Relaxed structures from a DFT study of Sb on Si's site in Si2CN4 (Aea2)

They can include metastable forms and reference structures, such as a clean host or a free molecule. Learned potentials proposed many of the starting structures, and made any amorphous part.

A periodic cell (C24N96SbSi47, charge +1), relaxed in r2SCAN:
168
Lattice="0 -13.9259 0 0 0 -14.5487 10.9346 -6.963 -7.2743" pbc="T T T"
N 10.924 -8.303 -21.636
C 10.796 -7.141 -21.425
N 10.612 -19.893 -21.088
N 10.164 -16.912 -21.001
Si 7.648 -18.07 -19.375
Si 8.743 -9.774 -19.395
Si 10.365 -16.686 -19.297
N 8.378 -8.144 -19.17
C 8.186 -6.954 -19.153
N 7.999 -5.766 -19.084
C 10.911 -13.905 -19.014
N 10.742 -15.097 -18.941
N 10.263 -10.114 -18.652
N 8.855 -17.101 -18.608
N 7.523 -10.741 -18.647
Si 7.679 -11.112 -16.972
Si 4.937 -9.797 -16.97
Si 10.408 -9.771 -16.966
Si 5.986 -4.165 -16.963
Si 8.697 -16.749 -16.932
C 10.921 -20.878 -16.724
N 8.301 -15.134 -16.652
C 8.176 -13.936 -16.71
N 8.047 -12.737 -16.707
N 5.257 -8.172 -16.667
N 10.768 -8.146 -16.692
C 5.433 -6.979 -16.719
N 5.599 -5.787 -16.707
N 7.497 -17.745 -16.206
N 10.234 -17.094 -16.219
N 6.162 -10.758 -16.224
N 3.418 -10.202 -16.225
N 8.894 -10.142 -16.223
N 4.771 -3.198 -16.21
Si 3.304 -9.829 -14.55
Si 7.656 -18.092 -14.532
Si 4.926 -16.759 -14.537
Si 10.395 -16.742 -14.543
Sb 0.43 -11.274 -14.506
Si 6.018 -11.125 -14.547
Si 8.739 -9.791 -14.544
Si 2.222 -4.222 -14.536
N 5.264 -15.126 -14.272
N 10.765 -15.123 -14.263
C 5.443 -13.935 -14.304
C 10.929 -13.929 -14.306
N 5.61 -12.74 -14.275
N 2.774 -8.256 -14.268
N 8.349 -8.173 -14.264
C 2.706 -7.048 -14.306
C 8.19 -6.979 -14.286
N 2.623 -5.847 -14.285
N 8.029 -5.785 -14.244
N 6.147 -17.715 -13.782
N 8.874 -17.108 -13.805
N 7.53 -10.775 -13.799
N 4.814 -10.128 -13.799
N 10.255 -10.143 -13.798
N 0.693 -3.907 -13.786
N 3.413 -3.22 -13.789
N 2.187 -10.897 -13.737
Si 8.716 -16.745 -12.136
Si 7.677 -11.115 -12.119
Si 4.954 -9.769 -12.118
Si 10.414 -9.798 -12.123
Si 0.54 -4.154 -12.088
Si 5.994 -4.141 -12.107
Si 3.267 -2.832 -12.118
Si 2.239 -11.136 -12.023
N 2.873 -15.13 -11.886
C 8.198 -13.931 -11.867
N 5.314 -8.148 -11.851
C 5.465 -6.952 -11.867
N 8.354 -15.126 -11.834
C 2.723 -13.94 -11.806
N 8.044 -12.737 -11.83
N 10.808 -8.18 -11.839
N 5.613 -5.758 -11.821
N 2.559 -12.75 -11.675
N 0.143 -5.754 -11.741
N 7.515 -17.717 -11.362
N 10.242 -17.103 -11.408
N 0.675 -10.746 -11.384
N 6.162 -10.747 -11.372
N 3.438 -10.122 -11.354
N 8.894 -10.141 -11.375
N 2.056 -3.791 -11.36
N 4.783 -3.163 -11.364
Si 7.659 -18.093 -9.69
Si 10.372 -16.756 -9.746
Si 4.939 -16.729 -9.688
Si 0.516 -11.102 -9.688
Si 5.998 -11.096 -9.695
Si 3.27 -9.758 -9.678
Si 8.753 -9.798 -9.698
Si 2.211 -4.134 -9.681
N 10.822 -15.187 -9.374
N 5.313 -15.106 -9.426
C 5.475 -13.912 -9.449
N 0.138 -12.72 -9.423
N 5.64 -12.719 -9.411
N 8.479 -8.158 -9.396
N 2.894 -8.142 -9.407
C 8.245 -6.977 -9.444
C 2.743 -6.946 -9.433
N 2.591 -5.752 -9.399
N 8.034 -5.789 -9.422
N 2.038 -10.735 -8.958
N 10.25 -10.243 -8.953
N 6.158 -17.701 -8.935
N 8.908 -17.15 -8.92
N 7.507 -10.718 -8.947
N 4.784 -10.128 -8.942
N 0.69 -3.777 -8.947
N 3.425 -3.158 -8.941
Si 8.644 -16.687 -7.274
Si 2.2 -11.106 -7.283
Si 7.658 -11.074 -7.275
Si 10.422 -9.932 -7.285
Si 4.934 -9.768 -7.269
Si 0.534 -4.149 -7.275
Si 5.982 -4.14 -7.259
Si 3.26 -2.808 -7.264
N 8.18 -15.094 -7.092
C 8.117 -13.89 -7.078
N 2.873 -15.117 -6.986
C 2.726 -13.922 -7.034
N 2.579 -12.726 -7.02
N 8.049 -12.693 -7.009
N 5.299 -8.146 -6.991
C 5.453 -6.952 -7.022
N 0.157 -5.772 -7.012
N 5.609 -5.758 -6.991
N 7.502 -17.714 -6.507
N 0.681 -10.758 -6.535
N 6.155 -10.727 -6.516
N 3.417 -10.136 -6.533
N 8.902 -10.142 -6.523
N 2.051 -3.795 -6.527
N 4.775 -3.161 -6.513
Si 0.526 -11.132 -4.867
Si 3.268 -9.792 -4.858
Si 2.207 -4.169 -4.859
Si 4.924 -16.74 -4.834
Si 6.006 -11.105 -4.845
C 5.46 -13.923 -4.6
N 0.135 -12.747 -4.582
N 5.632 -12.73 -4.589
N 2.853 -8.187 -4.555
C 2.721 -6.989 -4.609
N 2.585 -5.793 -4.596
C 0.003 -0.02 -4.608
N 5.284 -15.115 -4.549
N 6.137 -17.71 -4.084
N 2.068 -10.809 -4.135
N 4.78 -10.144 -4.097
N 0.689 -3.823 -4.106
N 3.412 -3.2 -4.092
Si 2.249 -11.182 -2.479
Si 0.548 -4.207 -2.442
Si 3.257 -2.873 -2.414
C 0.036 -7.027 -2.18
N 0.195 -5.839 -2.189
N 2.855 -15.175 -2.15
C 2.701 -13.986 -2.147
N 2.524 -12.79 -2.059
N 0.663 -10.857 -1.84
N 2.049 -3.85 -1.663

A periodic cell (C24N96SbSi47, charge -1), relaxed in r2SCAN:
168
Lattice="0 -13.9259 0 0 0 -14.5487 10.9346 -6.963 -7.2743" pbc="T T T"
N 10.838 -8.21 -21.511
N 10.202 -17.168 -21.042
C 10.913 -7.318 -20.649
Si 7.643 -18.102 -19.4
Si 10.406 -16.813 -19.398
Si 8.736 -9.806 -19.411
C 8.132 -7.001 -19.164
N 10.723 -15.164 -19.131
C 10.913 -13.975 -19.135
N 8.346 -8.188 -19.143
N 7.873 -5.825 -19.126
N 7.517 -10.768 -18.653
N 10.251 -10.171 -18.661
N 8.886 -17.178 -18.636
Si 8.726 -16.771 -16.982
Si 7.675 -11.119 -16.979
Si 4.944 -9.77 -16.968
Si 10.404 -9.775 -16.994
Si 5.976 -4.125 -16.977
C 8.191 -13.944 -16.754
N 8.34 -15.14 -16.738
N 8.038 -12.748 -16.71
N 5.296 -8.138 -16.695
N 10.766 -8.147 -16.746
C 5.439 -6.942 -16.73
N 5.575 -5.744 -16.701
N 7.497 -17.721 -16.227
N 10.245 -17.1 -16.231
N 6.168 -10.739 -16.228
N 3.446 -10.175 -16.232
N 8.894 -10.149 -16.233
N 4.773 -3.14 -16.224
Si 7.651 -18.069 -14.556
Si 10.391 -16.732 -14.563
Sb 0.347 -11.775 -14.626
Si 5.995 -11.099 -14.552
Si 8.729 -9.778 -14.561
Si 2.199 -4.21 -14.56
Si 4.91 -16.741 -14.542
Si 3.208 -9.886 -14.542
N 2.606 -5.845 -14.351
N 10.736 -15.096 -14.298
C 5.438 -13.921 -14.303
C 10.908 -13.904 -14.318
N 5.627 -12.73 -14.3
N 2.762 -8.259 -14.285
N 8.335 -8.157 -14.303
C 2.684 -7.054 -14.345
C 8.175 -6.963 -14.322
N 8.011 -5.77 -14.28
N 5.249 -15.111 -14.246
N 6.143 -17.697 -13.801
N 8.876 -17.105 -13.821
N 2.112 -10.968 -13.776
N 7.517 -10.749 -13.803
N 4.777 -10.129 -13.813
N 10.244 -10.112 -13.8
N 0.676 -3.895 -13.812
N 3.405 -3.226 -13.799
N 0.07 -13.293 -12.692
Si 8.708 -16.718 -12.154
Si 2.235 -11.176 -12.085
Si 7.679 -11.082 -12.12
Si 4.929 -9.768 -12.139
Si 10.399 -9.735 -12.126
Si 0.526 -4.203 -12.127
Si 5.984 -4.127 -12.125
Si 3.237 -2.823 -12.135
N 8.261 -15.1 -11.957
C 10.911 -20.832 -11.898
N 2.843 -15.126 -11.898
C 8.168 -13.899 -11.918
N 5.318 -8.141 -11.884
N 10.764 -8.103 -11.881
C 5.465 -6.946 -11.899
N 5.612 -5.75 -11.854
C 2.786 -13.925 -11.782
N 8.071 -12.7 -11.82
N 0.161 -5.818 -11.796
N 2.763 -12.728 -11.602
N 7.504 -17.692 -11.384
N 10.231 -17.025 -11.419
N 6.157 -10.73 -11.385
N 3.422 -10.107 -11.385
N 8.889 -10.102 -11.373
N 2.038 -3.808 -11.377
N 4.762 -3.159 -11.383
N 0.726 -10.743 -11.349
Si 7.658 -18.052 -9.706
Si 4.916 -16.72 -9.71
Si 10.384 -16.678 -9.728
Si 0.544 -11.109 -9.692
Si 6.008 -11.088 -9.71
Si 3.27 -9.766 -9.711
Si 8.739 -9.758 -9.688
Si 2.195 -4.138 -9.698
N 5.252 -15.087 -9.459
N 10.526 -15.008 -9.511
C 0.004 -13.916 -9.465
C 5.456 -13.9 -9.472
C 10.839 -13.849 -9.491
C 8.161 -6.951 -9.466
N 0.173 -12.727 -9.363
N 5.657 -12.713 -9.423
N 2.902 -8.141 -9.418
N 8.322 -8.144 -9.439
C 2.74 -6.948 -9.443
N 2.58 -5.754 -9.4
N 7.982 -5.76 -9.44
N 6.143 -17.67 -8.958
N 7.522 -10.74 -8.956
N 4.792 -10.119 -8.966
N 3.406 -3.158 -8.954
N 8.896 -17.133 -8.947
N 2.058 -10.729 -8.947
N 10.252 -10.101 -8.943
N 0.683 -3.772 -8.95
Si 8.733 -16.773 -7.263
Si 2.209 -11.076 -7.275
Si 7.67 -11.125 -7.283
Si 4.953 -9.763 -7.293
Si 0.523 -4.123 -7.275
Si 5.974 -4.122 -7.286
Si 3.25 -2.791 -7.28
Si 10.424 -9.791 -7.248
C 8.176 -13.954 -7.057
C 5.451 -6.942 -7.067
N 5.56 -5.743 -7.056
N 2.871 -15.094 -7.013
N 8.338 -15.146 -7.02
C 2.727 -13.896 -7.033
N 8.001 -12.761 -7.033
N 2.584 -12.7 -6.989
N 5.334 -8.142 -7.02
N 0.141 -5.747 -7.004
N 7.486 -17.73 -6.528
N 0.689 -10.713 -6.54
N 6.156 -10.74 -6.535
N 8.893 -10.19 -6.526
N 3.435 -10.1 -6.548
N 2.037 -3.762 -6.525
N 4.764 -3.148 -6.53
Si 4.927 -16.719 -4.853
Si 5.998 -11.087 -4.856
Si 0.524 -11.049 -4.859
Si 3.288 -9.743 -4.876
Si 2.194 -4.108 -4.845
N 5.297 -15.093 -4.596
C 5.445 -13.898 -4.62
N 0.119 -12.672 -4.588
N 5.588 -12.702 -4.582
N 2.901 -8.121 -4.595
C 2.732 -6.928 -4.62
N 2.56 -5.735 -4.585
N 2.079 -10.735 -4.172
N 6.138 -17.684 -4.1
N 4.797 -10.096 -4.109
N 0.685 -3.734 -4.098
N 3.413 -3.143 -4.099
Si 2.188 -11.039 -2.484
Si 0.532 -4.095 -2.42
Si 3.256 -2.778 -2.42
N 2.902 -15.069 -2.19
C 2.673 -13.884 -2.206
N 2.437 -12.7 -2.165
N 0.194 -5.718 -2.144
N 0.732 -10.569 -1.801
N 2.051 -3.759 -1.673

A periodic cell (C24N96SbSi47, charge -3), relaxed in r2SCAN:
168
Lattice="0 -13.9259 0 0 0 -14.5487 10.9346 -6.963 -7.2743" pbc="T T T"
N 10.248 -8.105 -21.264
N 10.231 -17.235 -21.097
C 8.51 -7.081 -19.733
Si 7.735 -18.278 -19.458
Si 10.399 -16.793 -19.478
Si 8.704 -9.797 -19.443
N 10.701 -15.118 -19.249
N 8.245 -8.235 -19.162
N 8.072 -5.937 -19.245
N 8.902 -17.191 -18.675
N 7.52 -10.844 -18.641
N 10.218 -10.212 -18.637
Si 8.744 -16.784 -17.033
Si 7.677 -11.129 -16.968
Si 4.951 -9.782 -16.984
Si 10.376 -9.769 -17.008
Si 6.013 -4.178 -17
N 8.389 -15.139 -16.78
N 5.367 -8.162 -16.771
C 8.213 -13.947 -16.734
N 10.753 -8.138 -16.744
C 5.496 -6.967 -16.731
N 8.04 -12.756 -16.618
N 5.596 -5.769 -16.603
N 4.793 -3.165 -16.262
N 7.516 -17.706 -16.236
N 10.254 -17.117 -16.237
N 6.163 -10.753 -16.215
N 3.427 -10.096 -16.239
N 8.89 -10.147 -16.208
Si 7.656 -18.032 -14.563
Si 4.936 -16.672 -14.601
Si 10.405 -16.737 -14.572
Si 3.298 -9.675 -14.554
Sb 0.29 -12.048 -14.514
Si 6.012 -11.034 -14.527
Si 8.75 -9.752 -14.547
N 3.118 -7.975 -14.464
Si 2.185 -4.04 -14.536
N 5.33 -15.038 -14.397
C 2.82 -6.818 -14.354
N 10.771 -15.099 -14.33
C 10.925 -13.904 -14.347
C 5.464 -13.841 -14.325
N 8.39 -8.117 -14.287
C 8.191 -6.927 -14.307
N 7.995 -5.738 -14.254
N 5.603 -12.649 -14.193
N 2.543 -5.65 -14.192
N 6.15 -17.619 -13.826
N 8.889 -17.077 -13.819
N 7.546 -10.719 -13.789
N 10.26 -10.108 -13.783
N 4.869 -9.984 -13.812
N 0.698 -3.63 -13.797
N 3.427 -3.061 -13.822
N 2.154 -10.524 -13.75
Si 2.255 -10.952 -12.171
Si 0.527 -4.117 -12.158
Si 5.965 -4.048 -12.157
Si 8.736 -16.712 -12.141
Si 7.683 -11.058 -12.111
Si 10.419 -9.772 -12.096
Si 4.966 -9.683 -12.123
Si 3.241 -2.704 -12.14
C 0.004 -6.972 -12.003
N 0.244 -5.784 -11.978
N 8.37 -15.077 -11.901
C 8.203 -13.883 -11.897
C 2.752 -13.806 -11.892
N 2.627 -12.611 -11.869
C 5.448 -6.864 -11.902
N 5.521 -5.662 -11.944
N 2.888 -15.011 -11.844
N 8.035 -12.691 -11.837
N 10.819 -8.151 -11.83
N 5.358 -8.062 -11.797
N 7.484 -17.644 -11.413
N 10.24 -17.08 -11.397
N 0.732 -10.681 -11.376
N 6.176 -10.668 -11.377
N 2.044 -3.712 -11.39
N 4.764 -3.072 -11.393
N 8.906 -10.118 -11.349
N 3.48 -10.046 -11.329
Si 7.632 -18.095 -9.753
Si 10.418 -16.836 -9.679
Si 4.928 -16.699 -9.705
Si 0.564 -11.084 -9.73
Si 5.992 -11.069 -9.716
Si 8.735 -9.791 -9.654
Si 3.297 -9.724 -9.669
N 7.834 -5.842 -9.732
Si 2.191 -4.086 -9.722
C 0.016 -13.912 -9.505
C 5.418 -13.883 -9.49
N 0.238 -12.726 -9.46
N 5.514 -12.684 -9.546
C 8.092 -7.003 -9.549
N 2.564 -5.719 -9.474
N 10.814 -15.181 -9.422
N 5.312 -15.082 -9.382
N 8.286 -8.185 -9.392
N 2.918 -8.101 -9.351
C 2.743 -6.911 -9.445
N 6.13 -17.695 -8.985
N 8.88 -17.207 -8.984
N 7.515 -10.811 -8.958
N 0.684 -3.74 -8.951
N 3.409 -3.132 -8.956
N 2.067 -10.704 -8.947
N 4.81 -10.091 -8.925
N 10.252 -10.114 -8.915
Si 8.752 -16.878 -7.285
Si 7.628 -11.245 -7.283
Si 2.21 -11.074 -7.277
Si 0.526 -4.114 -7.282
Si 5.984 -4.136 -7.302
Si 3.254 -2.802 -7.27
N 9.385 -19.863 -7.17
Si 4.967 -9.774 -7.242
Si 10.297 -9.673 -7.192
N 8.479 -15.205 -7.123
C 8.114 -14.063 -7.136
N 7.724 -12.919 -7.114
N 5.549 -5.761 -7.104
N 2.869 -15.101 -6.999
C 2.726 -13.903 -7.037
N 2.58 -12.707 -7.014
C 5.463 -6.961 -7.044
N 0.143 -5.744 -7.031
N 5.344 -8.159 -6.943
N 7.44 -17.678 -6.53
N 6.134 -10.798 -6.52
N 0.694 -10.719 -6.527
N 8.882 -10.43 -6.509
N 3.428 -10.116 -6.526
C 9.44 -7.066 -6.497
N 2.037 -3.774 -6.521
N 4.758 -3.182 -6.54
Si 4.987 -16.808 -4.857
Si 6.01 -11.154 -4.839
Si 0.539 -11.08 -4.844
Si 3.289 -9.791 -4.844
Si 2.198 -4.149 -4.845
N 5.369 -15.179 -4.579
C 5.472 -13.977 -4.613
C 0.019 -13.916 -4.623
N 5.569 -12.776 -4.582
N 0.163 -12.721 -4.645
N 2.926 -8.161 -4.569
C 2.749 -6.971 -4.617
N 2.566 -5.779 -4.612
N 6.177 -17.814 -4.13
N 2.064 -10.745 -4.113
N 4.793 -10.173 -4.102
N 0.686 -3.801 -4.078
N 3.439 -3.198 -4.121
Si 3.27 -2.825 -2.452
Si 2.214 -11.108 -2.414
Si 0.512 -4.154 -2.38
N 2.89 -15.125 -2.201
C 2.81 -13.92 -2.233
N 2.744 -12.718 -2.216
C 0.016 -7.017 -2.166
N 0.155 -5.81 -2.141
N 0.64 -10.96 -1.8
N 2.054 -3.78 -1.685

A periodic cell (C24N96SbSi47, charge -2, atomic moments summing to 0.5 μB), relaxed in r2SCAN:
168
Lattice="0 -13.9259 0 0 0 -14.5487 10.9346 -6.963 -7.2743" pbc="T T T"
N 10.865 -8.228 -21.496
N 10.201 -17.222 -21.068
C 10.822 -7.43 -20.523
N 10.803 -20.461 -19.73
Si 7.643 -18.124 -19.411
Si 10.421 -16.847 -19.443
Si 8.72 -9.826 -19.407
N 10.693 -15.173 -19.182
C 10.908 -13.99 -19.153
C 8.072 -7.036 -19.17
N 8.238 -8.232 -19.132
N 7.819 -5.858 -19.142
N 10.243 -10.174 -18.665
N 8.9 -17.218 -18.647
N 7.526 -10.824 -18.647
Si 8.74 -16.789 -17.001
Si 7.675 -11.134 -16.965
Si 4.934 -9.782 -16.959
Si 10.401 -9.767 -17.002
Si 5.979 -4.135 -16.975
N 8.361 -15.148 -16.782
C 8.203 -13.954 -16.754
N 8.042 -12.76 -16.665
N 5.331 -8.151 -16.716
N 10.743 -8.14 -16.744
C 5.458 -6.954 -16.735
N 5.585 -5.754 -16.696
N 7.499 -17.717 -16.229
N 10.249 -17.117 -16.232
N 6.168 -10.745 -16.22
N 3.43 -10.146 -16.226
N 8.896 -10.15 -16.233
N 4.77 -3.152 -16.23
Si 7.645 -18.045 -14.552
Si 4.904 -16.703 -14.555
Si 10.392 -16.729 -14.57
Si 8.745 -9.76 -14.563
Si 6.013 -11.063 -14.533
Si 3.24 -9.832 -14.522
Si 2.213 -4.174 -14.547
N 2.903 -8.162 -14.353
C 2.79 -6.969 -14.353
N 5.279 -15.076 -14.297
N 10.742 -15.088 -14.326
C 5.455 -13.882 -14.306
C 10.908 -13.895 -14.336
N 5.645 -12.693 -14.254
N 8.361 -8.13 -14.325
C 8.182 -6.938 -14.321
N 2.707 -5.759 -14.298
N 8.002 -5.748 -14.255
N 6.133 -17.664 -13.811
N 8.871 -17.077 -13.826
N 2.154 -10.804 -13.755
N 7.546 -10.729 -13.799
N 4.84 -10.052 -13.814
N 10.256 -10.096 -13.798
N 0.676 -3.921 -13.811
N 3.392 -3.136 -13.807
Si 8.714 -16.695 -12.154
Si 2.251 -11.091 -12.137
Si 7.69 -11.053 -12.116
Si 4.943 -9.728 -12.131
Si 10.412 -9.727 -12.12
Si 0.525 -4.217 -12.125
Si 5.972 -4.086 -12.135
Si 3.221 -2.767 -12.133
C 10.933 -20.83 -11.9
N 8.305 -15.07 -11.927
C 8.189 -13.872 -11.904
N 10.801 -8.104 -11.869
C 5.462 -6.904 -11.886
N 5.585 -5.704 -11.864
N 2.837 -15.089 -11.835
C 2.761 -13.879 -11.795
N 8.072 -12.673 -11.824
N 5.343 -8.101 -11.842
N 0.175 -5.833 -11.777
N 2.726 -12.682 -11.673
N 7.491 -17.652 -11.396
N 10.226 -17.021 -11.417
N 6.176 -10.694 -11.378
N 8.902 -10.08 -11.366
N 2.037 -3.789 -11.384
N 4.753 -3.12 -11.391
N 0.74 -10.73 -11.346
N 3.455 -10.081 -11.347
Si 7.64 -18.038 -9.723
Si 4.911 -16.7 -9.715
Si 10.392 -16.74 -9.71
Si 0.564 -11.109 -9.699
Si 6.014 -11.069 -9.71
Si 8.749 -9.751 -9.675
Si 3.29 -9.748 -9.688
Si 2.195 -4.119 -9.706
C 0.015 -13.913 -9.464
C 5.453 -13.885 -9.477
C 10.909 -13.908 -9.471
N 5.633 -12.696 -9.459
C 8.153 -6.947 -9.489
N 7.937 -5.763 -9.53
N 5.276 -15.077 -9.43
N 10.721 -15.096 -9.439
N 2.924 -8.119 -9.377
N 8.342 -8.135 -9.407
C 2.75 -6.928 -9.426
N 2.58 -5.734 -9.401
N 0.222 -12.731 -9.339
N 6.125 -17.67 -8.97
N 8.858 -17.094 -8.974
N 7.53 -10.743 -8.954
N 0.685 -3.757 -8.952
N 3.401 -3.134 -8.957
N 2.068 -10.71 -8.935
N 4.81 -10.109 -8.939
N 10.257 -10.123 -8.935
Si 8.741 -16.808 -7.266
Si 2.209 -11.064 -7.266
Si 7.676 -11.146 -7.283
Si 4.966 -9.769 -7.266
Si 0.523 -4.114 -7.279
Si 5.964 -4.129 -7.3
Si 3.247 -2.785 -7.28
Si 10.432 -9.799 -7.238
C 8.175 -13.979 -7.058
N 7.987 -12.785 -7.051
C 5.447 -6.95 -7.056
N 5.525 -5.748 -7.086
N 8.347 -15.169 -7.009
N 2.868 -15.087 -7.007
C 2.724 -13.889 -7.025
N 2.581 -12.694 -6.979
N 5.359 -8.151 -6.971
N 0.134 -5.737 -7.013
N 7.468 -17.747 -6.537
N 6.164 -10.764 -6.523
N 0.69 -10.696 -6.528
N 8.896 -10.216 -6.519
N 3.445 -10.109 -6.531
N 2.037 -3.761 -6.53
N 4.759 -3.153 -6.535
Si 4.925 -16.742 -4.855
Si 3.295 -9.759 -4.856
Si 2.188 -4.122 -4.853
Si 6.001 -11.114 -4.845
Si 0.53 -11.037 -4.843
N 5.289 -15.116 -4.596
C 5.438 -13.922 -4.617
N 0.131 -12.67 -4.609
N 5.579 -12.727 -4.58
N 2.943 -8.125 -4.592
C 2.744 -6.938 -4.623
N 2.545 -5.75 -4.599
N 6.139 -17.695 -4.1
N 2.072 -10.714 -4.141
N 4.806 -10.121 -4.099
N 0.682 -3.748 -4.1
N 3.412 -3.171 -4.104
Si 2.19 -11.074 -2.444
Si 0.526 -4.127 -2.42
Si 3.248 -2.803 -2.426
N 2.597 -12.718 -2.259
N 2.891 -15.109 -2.176
C 2.74 -13.911 -2.241
N 0.153 -5.751 -2.178
N 0.655 -10.785 -1.833
N 2.046 -3.787 -1.677
Sb 0.109 -12.02 -0.164

A periodic cell (C24N96SbSi47, atomic moments summing to 0.7 μB), relaxed in r2SCAN:
168
Lattice="0 -13.9259 0 0 0 -14.5487 10.9346 -6.963 -7.2743" pbc="T T T"
N 10.878 -8.295 -21.53
N 10.192 -17.105 -21.033
C 10.929 -7.264 -20.907
Si 7.643 -18.092 -19.399
Si 10.393 -16.779 -19.368
Si 8.738 -9.805 -19.412
N 8.395 -8.171 -19.174
C 8.163 -6.987 -19.176
N 10.736 -15.152 -19.09
C 10.918 -13.962 -19.105
N 7.923 -5.808 -19.127
N 7.513 -10.755 -18.658
N 10.256 -10.161 -18.669
N 8.877 -17.158 -18.633
Si 8.716 -16.763 -16.971
Si 7.676 -11.116 -16.983
Si 4.942 -9.782 -16.977
Si 10.406 -9.78 -16.995
Si 5.979 -4.142 -16.979
N 8.332 -15.136 -16.722
C 8.189 -13.94 -16.75
N 8.043 -12.743 -16.72
N 5.279 -8.153 -16.692
N 10.775 -8.153 -16.747
C 5.437 -6.958 -16.732
N 5.588 -5.763 -16.71
N 7.494 -17.726 -16.226
N 10.239 -17.1 -16.232
N 6.165 -10.748 -16.235
N 3.439 -10.197 -16.238
N 8.893 -10.143 -16.24
N 4.768 -3.167 -16.226
Si 7.652 -18.072 -14.553
Si 10.39 -16.733 -14.562
Sb 0.384 -11.611 -14.571
Si 6 -11.106 -14.558
Si 3.24 -9.871 -14.553
Si 8.73 -9.777 -14.567
Si 2.206 -4.22 -14.563
Si 4.912 -16.747 -14.548
N 5.244 -15.114 -14.27
N 10.748 -15.104 -14.295
C 5.435 -13.924 -14.314
C 10.914 -13.91 -14.32
N 5.619 -12.732 -14.299
N 2.771 -8.26 -14.296
N 8.341 -8.157 -14.303
C 2.696 -7.055 -14.349
C 8.182 -6.962 -14.319
N 2.616 -5.85 -14.349
N 8.02 -5.769 -14.272
N 6.142 -17.699 -13.802
N 8.871 -17.097 -13.82
N 2.127 -10.935 -13.765
N 7.517 -10.749 -13.813
N 4.785 -10.13 -13.815
N 10.246 -10.119 -13.812
N 0.675 -3.922 -13.811
N 3.401 -3.224 -13.805
N 0.081 -13.139 -13.069
Si 8.712 -16.726 -12.151
Si 2.242 -11.157 -12.064
Si 7.67 -11.092 -12.133
Si 4.934 -9.762 -12.14
Si 10.397 -9.755 -12.138
Si 0.532 -4.2 -12.116
Si 5.986 -4.126 -12.125
Si 3.244 -2.825 -12.137
C 10.91 -20.857 -11.897
N 2.829 -15.126 -11.916
N 8.305 -15.109 -11.889
C 8.175 -13.911 -11.902
N 8.04 -12.715 -11.854
N 5.314 -8.136 -11.888
N 10.757 -8.127 -11.871
C 5.46 -6.941 -11.898
C 2.769 -13.926 -11.797
N 0.159 -5.807 -11.777
N 5.606 -5.745 -11.846
N 2.715 -12.73 -11.622
N 7.507 -17.701 -11.383
N 10.236 -17.053 -11.418
N 0.71 -10.753 -11.362
N 6.155 -10.728 -11.39
N 3.424 -10.101 -11.38
N 8.887 -10.122 -11.384
N 2.043 -3.803 -11.379
N 4.769 -3.15 -11.385
Si 7.659 -18.066 -9.708
Si 4.927 -16.721 -9.709
Si 10.375 -16.702 -9.741
Si 0.534 -11.107 -9.691
Si 5.997 -11.09 -9.716
Si 3.267 -9.759 -9.703
Si 8.731 -9.776 -9.704
Si 2.203 -4.136 -9.699
N 10.664 -15.073 -9.455
C 0 -13.921 -9.471
C 5.462 -13.904 -9.472
C 10.885 -13.892 -9.485
C 8.19 -6.96 -9.465
N 5.295 -15.097 -9.444
N 0.158 -12.728 -9.401
N 5.632 -12.712 -9.438
N 8.35 -8.153 -9.435
N 2.896 -8.139 -9.412
C 2.742 -6.945 -9.442
N 2.59 -5.75 -9.404
N 8.033 -5.764 -9.43
N 6.146 -17.692 -8.96
N 2.051 -10.732 -8.955
N 7.511 -10.742 -8.962
N 4.787 -10.119 -8.965
N 10.245 -10.142 -8.959
N 0.686 -3.776 -8.958
N 3.413 -3.152 -8.96
N 8.896 -17.129 -8.946
Si 8.705 -16.749 -7.271
Si 2.203 -11.086 -7.281
Si 7.653 -11.12 -7.291
Si 10.409 -9.887 -7.273
Si 4.942 -9.766 -7.291
Si 0.526 -4.132 -7.283
Si 5.975 -4.133 -7.286
Si 3.255 -2.794 -7.284
C 8.163 -13.94 -7.058
C 5.453 -6.95 -7.054
N 2.875 -15.1 -7.009
N 8.312 -15.134 -7.024
C 2.727 -13.904 -7.037
N 2.578 -12.708 -7
N 8.008 -12.747 -7.032
N 5.328 -8.148 -7.011
N 0.143 -5.753 -7.01
N 5.577 -5.752 -7.035
N 7.492 -17.73 -6.53
N 0.682 -10.728 -6.542
N 6.149 -10.743 -6.536
N 8.886 -10.188 -6.533
N 3.426 -10.11 -6.549
N 2.043 -3.773 -6.537
N 4.769 -3.154 -6.533
Si 4.927 -16.729 -4.856
Si 0.523 -11.08 -4.868
Si 5.996 -11.097 -4.859
Si 3.278 -9.759 -4.876
Si 2.196 -4.128 -4.862
N 5.293 -15.104 -4.589
C 5.45 -13.91 -4.616
N 0.124 -12.698 -4.584
N 5.602 -12.714 -4.58
N 2.875 -8.145 -4.584
C 2.716 -6.95 -4.619
N 2.551 -5.757 -4.59
N 2.077 -10.768 -4.165
N 6.137 -17.696 -4.102
N 4.789 -10.113 -4.113
N 0.686 -3.752 -4.113
N 3.414 -3.168 -4.106
Si 2.214 -11.103 -2.491
Si 0.531 -4.126 -2.444
Si 3.256 -2.82 -2.429
N 2.891 -15.111 -2.188
C 2.668 -13.929 -2.183
N 0.156 -5.744 -2.178
N 2.425 -12.745 -2.108
N 0.721 -10.647 -1.816
N 2.042 -3.79 -1.679
